Relaxed structures: Al4PAsSb2

One point defect at a time was put into Al4PAsSb2: Al vacancy (next to 3 P and 1 Sb); P vacancy; Sb vacancy (site 2 of 2). The perfect cell has 32 atoms. Its lattice was held, and the atoms relaxed.

Al4PAsSb2 (P3m1), relaxed in r2SCAN (our DFT code):
{"group": "P3m1", "cell": {"a": 4.143, "c": 13.679}, "sites": [["Al", "1a", 0, 0, 0.2701], ["Al", "1a", 0, 0, 0.7319], ["Al", "1c", "2/3", "1/3", 0.0008], ["Al", "1c", "2/3", "1/3", 0.4945], ["As", "1a", 0, 0, 0.5514], ["P", "1c", "2/3", "1/3", 0.3199], ["Sb", "1a", 0, 0, 0.0749], ["Sb", "1c", "2/3", "1/3", 0.8065]]}

Al4PAsSb2 (P3m1), relaxed in PBEsol (VASP):
{"group": "P3m1", "cell": {"a": 4.139, "c": 13.653}, "sites": [["Al", "1a", 0, 0, 0.271], ["Al", "1a", 0, 0, 0.7315], ["Al", "1c", "2/3", "1/3", 0.001], ["Al", "1c", "2/3", "1/3", 0.4941], ["As", "1a", 0, 0, 0.5507], ["P", "1c", "2/3", "1/3", 0.3195], ["Sb", "1a", 0, 0, 0.0757], ["Sb", "1c", "2/3", "1/3", 0.8065]]}

Al4PAsSb2 (P3m1), relaxed in LDA (our DFT code):
{"group": "P3m1", "cell": {"a": 4.101, "c": 13.532}, "sites": [["Al", "1a", 0, 0, 0.2681], ["Al", "1a", 0, 0, 0.7296], ["Al", "1c", "2/3", "1/3", 0.5056], ["Al", "1c", "2/3", "1/3", 0.9991], ["As", "1a", 0, 0, 0.449], ["P", "1c", "2/3", "1/3", 0.6806], ["Sb", "1a", 0, 0, 0.9247], ["Sb", "1c", "2/3", "1/3", 0.1934]]}

A neutral Al vacancy (next to 3 P and 1 Sb) in Al4PAsSb2 (P3m1), 32-atom cell, spin-polarized, relaxed in r2SCAN (our DFT code):
{"group": "P3m1", "cell": {"a": 8.286, "c": 13.679}, "sites": [["Al", "1b", "1/3", "2/3", 0.2776], ["Al", "1c", "2/3", "1/3", 0.5063], ["Al", "1c", "2/3", "1/3", 0.9993], ["Al", "3d", 0.1638, 0.3276, 0.5085], ["Al", "3d", 0.1779, 0.3558, 0.9973], ["Al", "3d", 0.333, 0.1665, 0.2681], ["Al", "3d", 0.3335, 0.1667, 0.7327], ["As", "1b", "1/3", "2/3", 0.4575], ["As", "3d", 0.3344, 0.1672, 0.4473], ["P", "1c", "2/3", "1/3", 0.6813], ["P", "3d", 0.1504, 0.3008, 0.6798], ["Sb", "1b", "1/3", "2/3", 0.8929], ["Sb", "1c", "2/3", "1/3", 0.1921], ["Sb", "3d", 0.1692, 0.3384, 0.1923], ["Sb", "3d", 0.3292, 0.1646, 0.9284]]}

A neutral Al vacancy (next to 3 P and 1 Sb) in Al4PAsSb2 (P3m1), 32-atom cell, spin-polarized, relaxed in PBEsol (VASP) (doubtful):
{"group": "P3m1", "cell": {"a": 8.278, "c": 13.653}, "sites": [["Al", "1a", 0, 0, 0.2803], ["Al", "1b", "1/3", "2/3", 0.5089], ["Al", "1b", "1/3", "2/3", 0.9982], ["Al", "3d", 0.2946, 0.1473, 0.9905], ["Al", "3d", 0.3347, 0.1674, 0.5171], ["Al", "3d", 0.5017, 0.0035, 0.2716], ["Al", "3d", 0.5033, 0.0067, 0.7279], ["As", "1a", 0, 0, 0.459], ["As", "3d", 0.501, 0.002, 0.452], ["P", "1b", "1/3", "2/3", 0.6835], ["P", "3d", 0.3383, 0.1691, 0.6898], ["Sb", "1a", 0, 0, 0.8553], ["Sb", "1b", "1/3", "2/3", 0.1933], ["Sb", "3d", 0.3258, 0.1629, 0.1889], ["Sb", "3d", 0.5025, 0.005, 0.9263]]}

A neutral Al vacancy (next to 3 P and 1 Sb) in Al4PAsSb2 (P3m1), 32-atom cell, spin-polarized, relaxed in LDA (our DFT code) (doubtful):
{"group": "P3m1", "cell": {"a": 8.203, "c": 13.532}, "sites": [["Al", "1a", 0, 0, 0.2791], ["Al", "1b", "1/3", "2/3", 0.5082], ["Al", "1b", "1/3", "2/3", 0.9992], ["Al", "3d", 0.2976, 0.1488, 0.9903], ["Al", "3d", 0.334, 0.167, 0.5169], ["Al", "3d", 0.5019, 0.0038, 0.2711], ["Al", "3d", 0.503, 0.006, 0.7286], ["As", "1a", 0, 0, 0.458], ["As", "3d", 0.5012, 0.0023, 0.4519], ["P", "1b", "1/3", "2/3", 0.6832], ["P", "3d", 0.3376, 0.1688, 0.6903], ["Sb", "1a", 0, 0, 0.8565], ["Sb", "1b", "1/3", "2/3", 0.1942], ["Sb", "3d", 0.3264, 0.1632, 0.1886], ["Sb", "3d", 0.5018, 0.0036, 0.9265]]}

A neutral P vacancy in Al4PAsSb2 (P3m1), 32-atom cell, spin-polarized, relaxed in r2SCAN (our DFT code):
{"group": "P3m1", "cell": {"a": 8.286, "c": 13.679}, "sites": [["Al", "1a", 0, 0, 0.5386], ["Al", "1a", 0, 0, 0.9969], ["Al", "1c", "2/3", "1/3", 0.2653], ["Al", "1c", "2/3", "1/3", 0.7321], ["Al", "3d", 0.0004, 0.5002, 0.5033], ["Al", "3d", 0.0034, 0.5017, 0.9978], ["Al", "3d", 0.1647, 0.3294, 0.2715], ["Al", "3d", 0.1721, 0.3442, 0.7225], ["As", "1c", "2/3", "1/3", 0.4461], ["As", "3d", 0.1626, 0.3252, 0.4539], ["P", "3d", 0.5016, 0.0032, 0.6777], ["Sb", "1a", 0, 0, 0.1917], ["Sb", "1c", "2/3", "1/3", 0.9274], ["Sb", "3d", 0.0035, 0.5017, 0.1944], ["Sb", "3d", 0.1659, 0.3318, 0.9193]]}

A neutral P vacancy in Al4PAsSb2 (P3m1), 32-atom cell, spin-polarized, relaxed in PBEsol (VASP):
{"group": "P3m1", "cell": {"a": 8.278, "c": 13.653}, "sites": [["Al", "1a", 0, 0, 0.2651], ["Al", "1a", 0, 0, 0.7301], ["Al", "1b", "1/3", "2/3", 0.5568], ["Al", "1b", "1/3", "2/3", 0.9964], ["Al", "3d", 0.0009, 0.5004, 0.7143], ["Al", "3d", 0.0053, 0.5026, 0.2758], ["Al", "3d", 0.3335, 0.1668, 0.5041], ["Al", "3d", 0.3399, 0.1699, 0.9964], ["As", "1a", 0, 0, 0.4457], ["As", "3d", 0.0126, 0.5063, 0.4582], ["P", "3d", 0.3295, 0.1648, 0.6784], ["Sb", "1a", 0, 0, 0.9273], ["Sb", "1b", "1/3", "2/3", 0.1914], ["Sb", "3d", 0.003, 0.5015, 0.9144], ["Sb", "3d", 0.3393, 0.1697, 0.194]]}

A neutral P vacancy in Al4PAsSb2 (P3m1), 32-atom cell, spin-polarized, relaxed in LDA (our DFT code):
{"group": "P3m1", "cell": {"a": 8.203, "c": 13.532}, "sites": [["Al", "1a", 0, 0, 0.5555], ["Al", "1a", 0, 0, 0.9964], ["Al", "1c", "2/3", "1/3", 0.2649], ["Al", "1c", "2/3", "1/3", 0.7306], ["Al", "3d", 0.0002, 0.5001, 0.5038], ["Al", "3d", 0.0063, 0.5031, 0.9966], ["Al", "3d", 0.164, 0.328, 0.2753], ["Al", "3d", 0.1662, 0.3324, 0.7153], ["As", "1c", "2/3", "1/3", 0.4455], ["As", "3d", 0.1604, 0.3208, 0.4577], ["P", "3d", 0.5018, 0.0037, 0.6784], ["Sb", "1a", 0, 0, 0.1912], ["Sb", "1c", "2/3", "1/3", 0.9274], ["Sb", "3d", 0.0058, 0.5029, 0.1939], ["Sb", "3d", 0.1653, 0.3306, 0.915]]}

A neutral Sb vacancy (site 2 of 2) in Al4PAsSb2 (P3m1), 32-atom cell, spin-polarized, relaxed in r2SCAN (our DFT code):
{"group": "P3m1", "cell": {"a": 8.286, "c": 13.679}, "sites": [["Al", "1a", 0, 0, 0.2756], ["Al", "1a", 0, 0, 0.6742], ["Al", "1b", "1/3", "2/3", 0.5075], ["Al", "1b", "1/3", "2/3", 0.9937], ["Al", "3d", 0.0011, 0.5005, 0.2649], ["Al", "3d", 0.0052, 0.5026, 0.7384], ["Al", "3d", 0.2737, 0.1368, 0.9966], ["Al", "3d", 0.3432, 0.1716, 0.5073], ["As", "1a", 0, 0, 0.4611], ["As", "3d", 0.0016, 0.5008, 0.4471], ["P", "1b", "1/3", "2/3", 0.6822], ["P", "3d", 0.3384, 0.1692, 0.6828], ["Sb", "1b", "1/3", "2/3", 0.1903], ["Sb", "3d", 0.3285, 0.1642, 0.1933], ["Sb", "3d", 0.5053, 0.0107, 0.9331]]}

A neutral Sb vacancy (site 2 of 2) in Al4PAsSb2 (P3m1), 32-atom cell, spin-polarized, relaxed in PBEsol (VASP) (doubtful):
{"group": "P3m1", "cell": {"a": 8.278, "c": 13.653}, "sites": [["Al", "1a", 0, 0, 0.2768], ["Al", "1a", 0, 0, 0.6715], ["Al", "1b", "1/3", "2/3", 0.5087], ["Al", "1b", "1/3", "2/3", 0.9915], ["Al", "3d", 0.0021, 0.5011, 0.2655], ["Al", "3d", 0.0035, 0.5017, 0.737], ["Al", "3d", 0.2744, 0.1372, 0.9967], ["Al", "3d", 0.3436, 0.1718, 0.5079], ["As", "1a", 0, 0, 0.4619], ["As", "3d", 0.0022, 0.5011, 0.4477], ["P", "1b", "1/3", "2/3", 0.6835], ["P", "3d", 0.339, 0.1695, 0.6838], ["Sb", "1b", "1/3", "2/3", 0.1884], ["Sb", "3d", 0.3289, 0.1645, 0.193], ["Sb", "3d", 0.5067, 0.0134, 0.9327]]}

A neutral Sb vacancy (site 2 of 2) in Al4PAsSb2 (P3m1), 32-atom cell, spin-polarized, relaxed in LDA (our DFT code) (doubtful):
{"group": "P3m1", "cell": {"a": 8.203, "c": 13.532}, "sites": [["Al", "1a", 0, 0, 0.2766], ["Al", "1a", 0, 0, 0.6732], ["Al", "1b", "1/3", "2/3", 0.5081], ["Al", "1b", "1/3", "2/3", 0.9925], ["Al", "3d", 0.0016, 0.5008, 0.265], ["Al", "3d", 0.0036, 0.5018, 0.7377], ["Al", "3d", 0.2754, 0.1377, 0.9966], ["Al", "3d", 0.3435, 0.1717, 0.5074], ["As", "1a", 0, 0, 0.4617], ["As", "3d", 0.0021, 0.501, 0.4474], ["P", "1b", "1/3", "2/3", 0.6834], ["P", "3d", 0.3395, 0.1697, 0.6838], ["Sb", "1b", "1/3", "2/3", 0.1891], ["Sb", "3d", 0.3287, 0.1643, 0.1928], ["Sb", "3d", 0.5064, 0.0128, 0.933]]}
